Crystal record: Ni2InSn3 (Pn-3m)

This crystal was built from NiSn2 (Fm-3m) by replacing 25% of the Sn by In in an ordered pattern.

We optimised the atoms and lattice with plane-wave r2SCAN, keeping the symmetry. For comparison we relaxed it with the hybrid HSE06, PBEsol and the machine-learned potential SevenNet-l3i5.

Computing times, on virtual CPUs of a shared AMD EPYC server
Method | k-points | One run
r2SCAN | 5×5×5 | 27 s on 1 CPU
PBEsol | 5×5×5 | 19 s on 1 CPU
r2SCAN (second run) | 5×5×5 | 12 s on 1 CPU
HSE06 | 5×5×5 | 34 s on 8 CPUs
SevenNet-l3i5 | n/a | under 1 s on 1 CPU
One run is the wall time to compute the 12-atom cell from scratch, at fixed geometry with those k-points, plus any analysis of its bands, orbitals and charges, which differs between methods.

r2SCAN: This metal's shear constants change too much with the k-mesh or smearing to give. The properties listed below are for a state with no moment on Ni. HSE06 tends to make a metal's bands too wide and its moments too large, so a GGA is often nearer to measurement. The density of states is a broadened average over interpolated bands, and can be 20% or more from the value at the Fermi level itself.

Property | r2SCAN | HSE06 | PBEsol | SevenNet-l3i5
Formation energy (eV/atom) | −0.174 | −0.226 | −0.239 | −0.194
Volume per atom (Å³) | 19.81 | 19.70 | 19.53 | 20.51
Bulk modulus (GPa) | 94 | 91 | 95 | 77
Density of states within 0.4 eV of E_F (states/eV per atom) | 0.33 | 0.27 | 0.35 | n/a

It has no band gap in r2SCAN, and the states at the Fermi level are mainly Ni d and Sn p. It has none in HSE06 either.

At 0 K, PBEsol finds no imaginary vibration at the zone centre.

The crystal is cubic (Pn-3m). Its primitive cell in fractional coordinates:
a, b, c = 6.194, 6.194, 6.194 Å; α, β, γ = 90°, 90°, 90°
Ni 0 0 0
Ni 0 0.5 0.5
Ni 0.5 0 0.5
Ni 0.5 0.5 0
In 0.25 0.25 0.25
In 0.75 0.75 0.75
Sn 0.25 0.75 0.75
Sn 0.75 0.25 0.75
Sn 0.75 0.75 0.25
Sn 0.75 0.25 0.25
Sn 0.25 0.75 0.25
Sn 0.25 0.25 0.75